Relaxed structures: MgZnO2

The crystal structure of MgZnO2 was changed from C2/m to R-3m or P3m1. The composition was held, and the atoms and the lattice relaxed within each structure's symmetry.

MgZnO2 (C2/m), relaxed in PBEsol+U (VASP):
{"group": "C2/m", "cell": {"a": 9.841, "b": 2.97, "c": 5.127, "beta": 99.93}, "sites": [["Mg", "4i", 0.123, 0.5, 0.8724], ["O", "2a", 0, 0, 0], ["O", "2d", 0, 0.5, 0.5], ["O", "4i", 0.2495, 0, 0.7515], ["Zn", "4i", 0.127, 0, 0.3759]]}

MgZnO2 (R-3m), relaxed in PBEsol+U (VASP):
{"group": "R-3m", "cell": {"a": 2.974, "c": 14.45}, "sites": [["Mg", "3a", 0, 0, 0], ["O", "6c", 0, 0, 0.2506], ["Zn", "3b", 0, 0, 0.5]]}

MgZnO2 (P3m1), relaxed in PBEsol+U (VASP):
{"group": "P3m1", "cell": {"a": 3.237, "c": 5.067}, "sites": [["Mg", "1b", "1/3", "2/3", 0.4959], ["O", "1b", "1/3", "2/3", 0.8889], ["O", "1c", "2/3", "1/3", 0.3849], ["Zn", "1c", "2/3", "1/3", 0.0023]]}
